Cubic ScInGe from first principles

ScInGe was derived from ScAuGe (F-43m) by replacing Au by In.

How was it computed?
The geometry is from PBE (VASP, 500 eV cutoff) under symmetry constraints. Values from the machine-learned potential PET-MAD-S 1.6 and r2SCAN (GPAW) follow a separate relaxation.

Computing times, on virtual CPUs of a shared server
Method | k-points | One run
PBE (VASP) | 10×10×10 | not given
r2SCAN (GPAW) | 10×10×10 | 4.3 min on 2 CPUs
PET-MAD-S 1.6 | n/a | under 1 s on 1 CPU
One run is the wall time to compute the 3-atom cell from scratch, at fixed geometry with those k-points, plus any analysis of its bands, orbitals and charges, which differs between methods.

A machine-learned potential finds that this structure, once disturbed, distorts and gains at least 220 meV per atom. The density of states is a broadened average over interpolated bands, and can be 20% or more from the value at the Fermi level itself. The Fermi velocity is from interpolated bands, which at times puts it 10 to 20% too low.

Where are the atoms?
The crystal is cubic (F-43m). Its primitive cell in POSCAR format:
ScInGe
1.0
0 3.3576 3.3576
3.3576 0 3.3576
3.3576 3.3576 0
Sc Ge In
1 1 1
Direct
0.75 0.75 0.75
0.25 0.25 0.25
0.5 0.5 0.5

What does the calculation predict?
Property | Method and value
Formation energy (eV/atom) | PBE gives 0.121, PET-MAD-S 1.6 gives 0.124
Volume per atom (Å³) | PBE gives 25.23, PET-MAD-S 1.6 gives 24.26, r2SCAN gives 24.33
Density of states at E_F (states/eV per atom) | PBE gives 0.99, r2SCAN gives 0.88
Highest phonon at Γ (cm⁻¹) | PBE gives 176, PET-MAD-S 1.6 gives 170
Mean Fermi velocity (10⁵ m/s) | PBE gives 4.2, r2SCAN gives 4.6

It has no band gap in PBE.

What is known of its stability?
At 0 K, PBE finds it unstable against strain. In PBE it is unstable against its elements.